Crystal record: Ta2V2W3 (R-3m)

Ta2V2W3 was built from Ti2V2W3 (R-3m) by replacing Ti by Ta.

How was it computed?
r2SCAN: meta-GGA DFT, gave the structure
HSE06: hybrid DFT, relaxed for itself
PBEsol: plane-wave DFT, relaxed for itself

Computing times, on virtual CPUs of a shared AMD EPYC server
Method | k-points | One run
r2SCAN | 10×10×10 | 88 s on 1 CPU
PBEsol | 10×10×10 | 58 s on 1 CPU
r2SCAN+D3(BJ) | 10×10×10 | 83 s on 2 CPUs
HSE06 | 8×8×8 | 54 s on 8 CPUs
One run is the wall time to compute the 7-atom cell from scratch, at fixed geometry with those k-points, plus any analysis of its bands, orbitals and charges, which differs between methods.

The resistivity is only the part that phonons cause in a perfect, ordered crystal, by the Boltzmann equation with harmonic phonons and no thermal expansion. In tests, half of 74 compounds measured 1.1 to 2 times r2SCAN's value, or 1.2 to 2.1 times PBEsol's, in part from their defects. A quarter measured more, carbides often several times as much, and a few about a third less than was computed. Spin-orbit coupling is left out, and can matter with Ta or W: in tests with Ta, W, Re, Ir and Pt, leaving it out put the resistivity 4 to 36% low. The mean over directions is the inverse of the mean conductivity, and is near a polycrystal's value. HSE06 tends to make a metal's bands too wide and its moments too large, so a GGA is often nearer to measurement.

What does the calculation predict?
Property | r2SCAN | HSE06 | PBEsol
Formation energy (eV/atom) | −0.051 | −0.054 | −0.054
Volume per atom (Å³) | 15.66 | 15.59 | 15.38
Resistivity from phonons at 300 K (mean over directions), in μΩ cm | 12.3 | n/a | 10.3
Bulk modulus (GPa) | n/a | n/a | 252

It has no band gap in r2SCAN, and the states at the Fermi level are mainly V d, W d and Ta d. It has none in HSE06 either. The machine-learned potential SevenNet-0 disagrees on the formation energy, giving −0.194 eV/atom.

What is known of its stability?
At 0 K, r2SCAN finds no imaginary vibration in a supercell of 448 atoms.

Where are the atoms?
Trigonal, R-3m (No. 166, hexagonal axes), with a = 4.464 Å, c = 19.052 Å
Ta 6c (0, 0, 0.4252)
V 6c (0, 0, 0.2859)
W 3a (0, 0, 0), 6c (0, 0, 0.1438)